Relaxed structures: HfZr4CN4

Shear strain was applied to HfZr4CN4 between [100] and [001]. The strain is the decrease of the right angle between them, in hundredths of a radian. Indices refer to the conventional cell of the ordered crystal (Imm2). Only the atoms relaxed in the strained cells.

HfZr4CN4 (Imm2), +0.75% shear strain between [100] and [001], relaxed in PBEsol (VASP):
{"group": "Cm", "cell": {"a": 16.451, "b": 4.563, "c": 3.23, "beta": 100.89}, "sites": [["C", "2a", 0.3999, 0, 0.3999], ["Hf", "2a", 0.0997, 0, 0.5996], ["N", "2a", 0.0035, 0, 0.0036], ["N", "2a", 0.1014, 0.5, 0.6013], ["N", "2a", 0.1958, 0, 0.1956], ["N", "2a", 0.2995, 0.5, 0.7996], ["Zr", "2a", 0.2008, 0.5, 0.2008], ["Zr", "2a", 0.3002, 0, 0.8011], ["Zr", "2a", 0.3997, 0.5, 0.3996], ["Zr", "2a", 0.4995, 0, 0.9987]]}

HfZr4CN4 (Imm2), +1.5% shear strain between [100] and [001], relaxed in PBEsol (VASP):
{"group": "Cm", "cell": {"a": 16.428, "b": 4.563, "c": 3.23, "beta": 100.48}, "sites": [["C", "2a", 0.3999, 0, 0.3999], ["Hf", "2a", 0.0997, 0, 0.5995], ["N", "2a", 0.0035, 0, 0.0037], ["N", "2a", 0.1014, 0.5, 0.6012], ["N", "2a", 0.1958, 0, 0.1955], ["N", "2a", 0.2995, 0.5, 0.7997], ["Zr", "2a", 0.2008, 0.5, 0.2008], ["Zr", "2a", 0.3002, 0, 0.8021], ["Zr", "2a", 0.3997, 0.5, 0.3996], ["Zr", "2a", 0.4995, 0, 0.998]]}

HfZr4CN4 (Imm2), +2.25% shear strain between [100] and [001], relaxed in PBEsol (VASP):
{"group": "Cm", "cell": {"a": 16.405, "b": 4.563, "c": 3.23, "beta": 100.06}, "sites": [["C", "2a", 0.3999, 0, 0.3999], ["Hf", "2a", 0.0997, 0, 0.5995], ["N", "2a", 0.0035, 0, 0.0039], ["N", "2a", 0.1014, 0.5, 0.6012], ["N", "2a", 0.1958, 0, 0.1953], ["N", "2a", 0.2996, 0.5, 0.7998], ["Zr", "2a", 0.2008, 0.5, 0.2008], ["Zr", "2a", 0.3002, 0, 0.803], ["Zr", "2a", 0.3997, 0.5, 0.3995], ["Zr", "2a", 0.4995, 0, 0.9972]]}
